Relaxed structures: ScCrO3

One point defect at a time was put into ScCrO3: O vacancy (site 2 of 2); Sc vacancy; Cr vacancy. The perfect cell has 40 atoms. Its lattice was held, and the atoms relaxed.

ScCrO3 (Pnma), spin-polarized, not the ground state, relaxed in r2SCAN:
{"group": "Pnma", "cell": {"a": 5.359, "b": 7.4, "c": 5.019}, "sites": [["Cr", "4a", 0, 0, 0], ["O", "4c", 0.059, 0.75, 0.138], ["O", "8d", 0.1907, 0.5705, 0.6844], ["Sc", "4c", 0.0728, 0.25, 0.4741]]}

ScCrO3 (Pnma), spin-polarized, not the ground state, relaxed in PBEsol:
{"group": "Pnma", "cell": {"a": 5.346, "b": 7.339, "c": 4.978}, "sites": [["Cr", "4a", 0, 0, 0], ["O", "4c", 0.0574, 0.75, 0.1381], ["O", "8d", 0.1908, 0.5702, 0.6835], ["Sc", "4c", 0.0762, 0.25, 0.4722]]}

A neutral O vacancy (site 2 of 2) in ScCrO3 (Pnma), 40-atom cell, spin-polarized, not the ground state, relaxed in r2SCAN:
39
Lattice="-5.3593 0 -5.019 5.3593 0 -5.019 0 -7.4002 0" pbc="T T T"
O 0.312 -1.837 -9.342
O -1.049 -6.839 -8.484
O -0.981 -4.144 -8.398
Sc 0.385 -5.551 -7.686
Cr -2.678 -7.391 -7.519
Cr -2.682 -3.709 -7.517
Cr 2.631 -3.686 -7.483
Sc -0.416 -1.919 -7.396
O 2.338 -5.557 -6.832
O -3 -5.549 -6.825
O 1.042 -0.635 -6.601
O -1.646 -0.548 -5.958
O 3.723 -0.51 -5.971
O -1.642 -3.199 -5.939
O 3.668 -3.172 -5.915
O -0.299 -5.56 -5.732
Sc -3.069 -1.859 -5.15
Cr 0.052 -3.707 -5.057
Sc 2.325 -1.788 -5.1
Cr 5.349 -3.685 -5.014
Cr 0.003 -0.017 -5.041
Sc 3.059 -5.555 -4.907
Sc -2.269 -5.509 -4.869
O 0.327 -1.866 -4.347
O -3.701 -6.862 -4.1
O 1.67 -6.91 -4.115
O -3.718 -4.198 -4.072
O 1.666 -4.243 -4.085
O -1.031 -6.861 -3.463
O -1.019 -4.195 -3.434
O -2.378 -1.852 -3.198
O 2.992 -1.847 -3.164
Sc 0.377 -5.538 -2.644
Cr -2.686 -0.011 -2.523
Sc -0.394 -1.874 -2.402
O 1.016 -3.185 -1.58
O 1.021 -0.53 -1.59
O -0.323 -5.533 -0.691
Cr 0.005 -7.391 -0.009

A neutral O vacancy (site 2 of 2) in ScCrO3 (Pnma), 40-atom cell, spin-polarized, not the ground state, relaxed in PBEsol:
39
Lattice="-5.3457 0 -4.9775 5.3457 0 -4.9775 0 -7.3387 0" pbc="T T T"
O 0.303 -1.817 -9.265
O -1.055 -6.768 -8.422
O -0.967 -4.084 -8.306
Sc 0.401 -5.503 -7.631
Cr -2.667 -7.328 -7.463
Cr -2.678 -3.676 -7.449
Cr 2.628 -3.661 -7.421
Sc -0.431 -1.923 -7.325
O -2.984 -5.503 -6.769
O 2.339 -5.515 -6.778
O 1.04 -0.639 -6.554
O -1.644 -3.185 -5.87
O 3.65 -3.163 -5.853
O -1.636 -0.548 -5.914
O 3.72 -0.516 -5.927
O -0.289 -5.511 -5.683
Sc -3.08 -1.835 -5.118
Sc 2.304 -1.773 -5.063
Cr 0.051 -3.678 -5.009
Cr 5.336 -3.652 -4.97
Cr 0.003 -0.019 -5.006
Sc 3.066 -5.493 -4.862
Sc -2.247 -5.459 -4.822
O 0.318 -1.852 -4.313
O 1.668 -6.853 -4.093
O -3.689 -6.813 -4.078
O -3.711 -4.163 -4.035
O 1.657 -4.202 -4.05
O -1.033 -6.806 -3.437
O -1.013 -4.154 -3.392
O -2.382 -1.844 -3.17
O 2.978 -1.83 -3.135
Sc 0.395 -5.504 -2.632
Cr -2.681 -0.015 -2.505
Sc -0.411 -1.859 -2.374
O 1.017 -3.152 -1.564
O 1.015 -0.514 -1.59
O -0.314 -5.483 -0.687
Cr 0.003 -7.326 -0.012

A neutral Sc vacancy in ScCrO3 (Pnma), 40-atom cell, spin-polarized, not the ground state, relaxed in r2SCAN:
39
Lattice="-5.3593 0 -5.019 5.3593 0 -5.019 0 -7.4002 0" pbc="T T T"
Cr 0.011 -7.363 -9.958
Cr 0.011 -3.737 -9.958
O 0.279 -1.85 -9.313
O -1.16 -6.927 -8.582
O -1.16 -4.173 -8.582
Cr -2.657 -7.399 -7.545
Cr 2.632 -7.336 -7.519
Cr 2.632 -3.764 -7.519
Cr -2.657 -3.701 -7.545
Sc -0.382 -1.85 -7.343
O -2.979 -5.55 -6.854
O 2.489 -5.55 -6.883
O 1.065 -3.15 -6.532
O 1.065 -0.55 -6.532
O -1.614 -3.168 -6.007
O 3.724 -3.198 -5.965
O -1.614 -0.532 -6.007
O 3.724 -0.502 -5.965
O -0.33 -5.55 -5.543
Sc 2.285 -1.85 -5.173
Cr 0.002 -7.333 -5.052
Cr 0.002 -3.768 -5.052
Sc -3.081 -1.85 -5.089
Sc -2.333 -5.55 -4.887
Sc 3.073 -5.55 -4.885
O 0.279 -1.85 -4.354
O -3.599 -7.05 -4.217
O -3.599 -4.05 -4.217
O 1.621 -6.864 -4.067
O 1.621 -4.236 -4.067
O -1.026 -6.926 -3.422
O -1.026 -4.174 -3.422
O 2.961 -1.85 -3.188
O -2.413 -1.85 -3.129
Sc 0.379 -5.55 -2.635
Sc -0.41 -1.85 -2.386
O 1.019 -3.194 -1.56
O 1.019 -0.506 -1.56
O -0.263 -5.55 -0.65

A neutral Sc vacancy in ScCrO3 (Pnma), 40-atom cell, spin-polarized, not the ground state, relaxed in PBEsol:
39
Lattice="-5.3457 0 -4.9775 5.3457 0 -4.9775 0 -7.3387 0" pbc="T T T"
Cr 0.007 -7.306 -9.882
Cr 0.007 -3.702 -9.882
O 0.27 -1.835 -9.245
O -1.148 -6.863 -8.495
O -1.148 -4.145 -8.495
Cr 2.623 -7.274 -7.457
Cr -2.649 -3.669 -7.486
Cr 2.623 -3.734 -7.457
Cr -2.649 -0.001 -7.486
Sc -0.393 -1.835 -7.284
O -2.969 -5.504 -6.797
O 2.479 -5.504 -6.818
O 1.06 -3.133 -6.486
O 1.06 -0.536 -6.486
O -1.61 -3.143 -5.953
O -1.61 -0.526 -5.953
O 3.713 -3.172 -5.914
O 3.713 -0.497 -5.914
O -0.335 -5.504 -5.504
Sc -3.087 -1.835 -5.053
Sc 2.268 -1.835 -5.139
Cr 0.001 -7.276 -5.007
Cr 0.001 -3.732 -5.007
Sc -2.312 -5.504 -4.838
Sc 3.086 -5.504 -4.836
O 0.275 -1.835 -4.32
O -3.588 -7.002 -4.175
O -3.588 -4.006 -4.175
O 1.616 -6.811 -4.038
O 1.616 -4.197 -4.038
O -1.023 -6.875 -3.387
O -1.023 -4.133 -3.387
O 2.951 -1.835 -3.167
O -2.41 -1.835 -3.1
Sc 0.395 -5.504 -2.623
Sc -0.42 -1.835 -2.362
O 1.021 -3.169 -1.555
O 1.021 -0.5 -1.555
O -0.253 -5.504 -0.647

A neutral Cr vacancy in ScCrO3 (Pnma), 40-atom cell, spin-polarized, not the ground state, relaxed in r2SCAN:
39
Lattice="-5.3593 0 -5.019 5.3593 0 -5.019 0 -7.4002 0" pbc="T T T"
O 0.307 -2.042 -9.288
O -1.056 -4.308 -8.498
O -1.136 -6.926 -8.394
Sc 0.377 -5.724 -7.751
Sc -0.381 -1.825 -7.423
O -2.989 -5.551 -6.859
O 2.391 -5.579 -6.857
O 0.965 -0.429 -6.669
O 1.077 -3.1 -6.542
O -1.647 -3.137 -5.964
O 3.769 -3.06 -5.987
O 3.572 -0.443 -6.005
O -1.682 -0.436 -5.917
O -0.3 -5.547 -5.731
Sc 2.28 -1.81 -5.127
Sc -3.21 -1.652 -5.141
Cr 0 -3.7 -5.019
Cr 0 0 -5.019
Sc 3.21 -5.748 -4.897
Sc -2.28 -5.59 -4.911
O 0.3 -1.853 -4.308
O 1.682 -6.964 -4.121
O -3.769 -4.34 -4.051
O 1.647 -4.263 -4.074
O -3.572 -6.957 -4.033
O -1.077 -4.3 -3.496
O -0.965 -6.971 -3.369
O -2.391 -1.821 -3.181
O 2.989 -1.849 -3.179
Sc 0.381 -5.575 -2.615
Cr -2.68 -3.7 -2.51
Cr 2.68 -3.7 -2.51
Cr -2.68 0 -2.51
Cr 2.68 0 -2.51
Sc -0.377 -1.676 -2.287
O 1.136 -0.474 -1.644
O 1.056 -3.093 -1.54
O -0.307 -5.358 -0.75
Cr 0 -3.7 0

A neutral Cr vacancy in ScCrO3 (Pnma), 40-atom cell, spin-polarized, not the ground state, relaxed in PBEsol:
39
Lattice="-5.3457 0 -4.9775 5.3457 0 -4.9775 0 -7.3387 0" pbc="T T T"
O 0.28 -1.99 -9.213
O -1.061 -4.265 -8.433
O -1.083 -6.909 -8.311
Sc 0.4 -5.68 -7.72
Sc -0.402 -1.781 -7.379
O -2.963 -5.492 -6.803
O 2.388 -5.509 -6.803
O 0.982 -0.428 -6.588
O 1.076 -3.09 -6.487
O -1.623 -3.119 -5.933
O 3.752 -3.056 -5.95
O -1.669 -0.422 -5.868
O 3.585 -0.421 -5.901
O -0.286 -5.504 -5.673
Sc 2.285 -1.79 -5.098
Sc -3.264 -1.563 -5.073
Cr 0 -3.669 -4.978
Cr 0 0 -4.978
Sc 3.264 -5.775 -4.882
Sc -2.285 -5.548 -4.857
O 0.286 -1.834 -4.282
O -3.585 -6.917 -4.054
O 1.669 -6.916 -4.087
O -3.752 -4.283 -4.005
O 1.623 -4.22 -4.022
O -1.076 -4.249 -3.468
O -0.982 -6.91 -3.367
O -2.388 -1.83 -3.152
O 2.963 -1.847 -3.152
Sc 0.402 -5.558 -2.576
Cr -2.673 -3.669 -2.489
Cr 2.673 -3.669 -2.489
Cr -2.673 0 -2.489
Cr 2.673 0 -2.489
Sc -0.4 -1.658 -2.235
O 1.083 -0.43 -1.644
O 1.061 -3.074 -1.522
O -0.28 -5.349 -0.742
Cr 0 -3.669 0
